Relaxed structures: VMn2Zn

Films of VMn2Zn with (110) faces were cut to different thicknesses. Each has the bulk's composition, and bare surfaces. The in-plane lattice was held at the bulk's, and all atoms relaxed.

The (110) surface of VMn2Zn (P4/mmm), 4.1 Å film, spin-polarized, relaxed in PBEsol (doubtful):
8
Lattice="5.6645 0 0 0 4.119 0 0 0 15.0594" pbc="T T F"
Zn 2.832 2.059 6.172
V 0 2.059 6.437
Mn 1.363 0 6.758
Mn 4.302 0 6.758
Mn 1.363 2.059 8.301
Mn 4.302 2.059 8.301
V 0 0 8.622
Zn 2.832 0 8.887

The (110) surface of VMn2Zn (P4/mmm), 4.1 Å film, spin-polarized, relaxed in r2SCAN (doubtful):
8
Lattice="5.8253 0 0 0 4.3814 0 0 0 15.0594" pbc="T T F"
Zn 2.913 2.191 6.346
V 0 2.191 6.389
Mn 1.421 0 6.543
Mn 4.404 0 6.543
Mn 1.421 2.191 8.517
Mn 4.404 2.191 8.517
V 0 0 8.67
Zn 2.913 0 8.713

The (110) surface of VMn2Zn (P4/mmm), 6.2 Å film, spin-polarized, relaxed in PBEsol (doubtful):
12
Lattice="5.6645 0 0 0 4.119 0 0 0 17.1188" pbc="T T F"
Zn 2.832 2.059 6.383
Mn 1.328 0 6.539
Mn 4.336 0 6.539
V 0 2.059 6.503
V 0 0 8.559
Zn 2.832 0 8.559
Mn 1.347 2.059 8.559
Mn 4.317 2.059 8.559
Mn 1.328 0 10.58
Mn 4.336 0 10.58
V 0 2.059 10.616
Zn 2.832 2.059 10.736

The (110) surface of VMn2Zn (P4/mmm), 6.2 Å film, spin-polarized, relaxed in r2SCAN (doubtful):
12
Lattice="5.8253 0 0 0 4.3814 0 0 0 17.1188" pbc="T T F"
Mn 1.433 0 6.402
Mn 4.392 0 6.402
V 0 2.191 6.374
Zn 2.913 2.191 6.409
V 0 0 8.559
Zn 2.913 0 8.559
Mn 1.402 2.191 8.559
Mn 4.424 2.191 8.559
Mn 1.433 0 10.717
Mn 4.392 0 10.717
V 0 2.191 10.745
Zn 2.913 2.191 10.71

The (110) surface of VMn2Zn (P4/mmm), 8.2 Å film, spin-polarized, relaxed in PBEsol (doubtful):
16
Lattice="5.6645 0 0 0 4.119 0 0 0 19.1782" pbc="T T F"
Zn 2.832 2.059 6.299
V 0 2.059 6.467
Mn 1.347 0 6.58
Mn 4.318 0 6.58
Mn 1.339 2.059 8.469
Mn 4.325 2.059 8.469
V 0 0 8.568
Zn 2.832 0 8.647
Zn 2.832 2.059 10.531
V 0 2.059 10.61
Mn 1.339 0 10.709
Mn 4.325 0 10.709
Mn 1.347 2.059 12.598
Mn 4.318 2.059 12.598
V 0 0 12.711
Zn 2.832 0 12.879

The (110) surface of VMn2Zn (P4/mmm), 8.2 Å film, spin-polarized, relaxed in r2SCAN (doubtful):
16
Lattice="5.8253 0 0 0 4.3814 0 0 0 19.1782" pbc="T T F"
V 0 2.191 6.306
Zn 2.913 2.191 6.304
Mn 1.437 0 6.354
Mn 4.388 0 6.354
V 0 0 8.514
Zn 2.913 0 8.54
Mn 1.408 2.191 8.459
Mn 4.418 2.191 8.459
Zn 2.913 2.191 10.639
Mn 1.408 0 10.719
Mn 4.418 0 10.719
V 0 2.191 10.664
Mn 1.437 2.191 12.824
Mn 4.388 2.191 12.824
V 0 0 12.872
Zn 2.913 0 12.874
